Relaxed structures: KLaTi2O6

Biaxial strain was applied to KLaTi2O6 in the (001) plane. Positive strain is tensile. The atoms and the rest of the lattice relaxed, so that the only stress is the imposed one.

KLaTi2O6 (I-42m), -0.8% biaxial strain in the (001) plane, relaxed in PBE (VASP):
{"group": "I-42m", "cell": {"a": 5.488, "c": 7.989}, "sites": [["K", "2a", 0, 0, 0], ["La", "2b", 0, 0, 0.5], ["O", "4c", 0, 0.5, 0], ["O", "8i", 0.2122, 0.2122, 0.7359], ["Ti", "4d", 0, 0.5, 0.25]]}

KLaTi2O6 (I-42m), +0.8% biaxial strain in the (001) plane, relaxed in PBE (VASP):
{"group": "I-42m", "cell": {"a": 5.576, "c": 7.89}, "sites": [["K", "2a", 0, 0, 0], ["La", "2b", 0, 0, 0.5], ["O", "4c", 0, 0.5, 0], ["O", "8i", 0.2157, 0.2157, 0.7362], ["Ti", "4d", 0, 0.5, 0.25]]}

KLaTi2O6 (I-42m), +1.6% biaxial strain in the (001) plane, relaxed in PBE (VASP):
{"group": "I-42m", "cell": {"a": 5.62, "c": 7.846}, "sites": [["K", "2a", 0, 0, 0], ["La", "2b", 0, 0, 0.5], ["O", "4c", 0, 0.5, 0], ["O", "8i", 0.217, 0.217, 0.7362], ["Ti", "4d", 0, 0.5, 0.25]]}

KLaTi2O6 (I-42m), +1.6% biaxial strain in the (001) plane, other dimensions held, relaxed in PBE (VASP):
{"group": "I-42m", "cell": {"a": 5.62, "c": 7.937}, "sites": [["K", "2a", 0, 0, 0], ["La", "2b", 0, 0, 0.5], ["O", "4c", 0, 0.5, 0], ["O", "8i", 0.2157, 0.2157, 0.7357], ["Ti", "4d", 0, 0.5, 0.25]]}
